Cs2NaAuO (P4/mmm)

This crystal was built from K2NaAuO (P4/mmm) by replacing K by Cs.

Structure relaxed by HSE06 in the program VASP. Also run on that structure: TPSS (Quantum ESPRESSO). Relaxed separately: r2SCAN (VASP) and the machine-learned potential SevenNet-l3i5+D3(BJ).

Computing times, on virtual CPUs of a shared Intel Xeon server
Method | k-points | One run
HSE06 (VASP) | 4×4×4 | not given
r2SCAN (VASP) | 5×5×6 | not given
TPSS (Quantum ESPRESSO) | 5×5×6 | 3.5 min on 4 CPUs
SCAN0 (VASP) | 3×3×4 | not given
SevenNet-l3i5+D3(BJ) | n/a | under 1 s on 1 CPU
One run is the wall time to compute the 5-atom cell from scratch, at fixed geometry with those k-points, plus any analysis of its bands, orbitals and charges, which differs between methods. Semilocal runs correct the energies, forces and stresses of HSE06 (VASP) for a coarse k-mesh, and a single run's time leaves them out.

The HSE06 k-mesh is coarse, which can put its gap about 0.05 eV off.

The crystal is tetragonal (P4/mmm). Its primitive cell in extended XYZ format, in Å:
5
Lattice="6.0864 0 0 0 6.0864 0 0 0 4.4525" pbc="T T T"
O 0 0 2.226
Na 0 0 0
Cs 0 3.043 2.226
Cs 3.043 0 2.226
Au 3.043 3.043 0

Band gap (eV): HSE06 gives 1.71, r2SCAN gives 0.95, TPSS gives 0.78
Formation energy (eV/atom): HSE06 gives −0.690, r2SCAN gives −0.828, SevenNet-l3i5+D3(BJ) gives −0.732
Volume per atom (Å³): HSE06 gives 32.99, r2SCAN gives 32.21, SevenNet-l3i5+D3(BJ) gives 31.53
Bulk modulus (GPa): SevenNet-l3i5+D3(BJ) gives 19
Shear modulus (GPa): SevenNet-l3i5+D3(BJ) gives 11
Debye temperature from elasticity (K): SevenNet-l3i5+D3(BJ) gives 150
Highest TO phonon at Γ (cm⁻¹): SevenNet-l3i5+D3(BJ) gives 422

In HSE06 the gap is direct; the valence edge is mainly O p; the conduction edge is mainly Au p and Cs d. SCAN0 typically makes a semiconductor's gap 0.7 eV too wide. The hybrid SCAN0 in the program VASP disagrees on the band gap, giving 2.59 eV. LDA in the program GPAW disagrees on the volume per atom, giving 28.93 Å³.

At 0 K, PBEsol in the program Quantum ESPRESSO finds no imaginary vibration at the zone centre.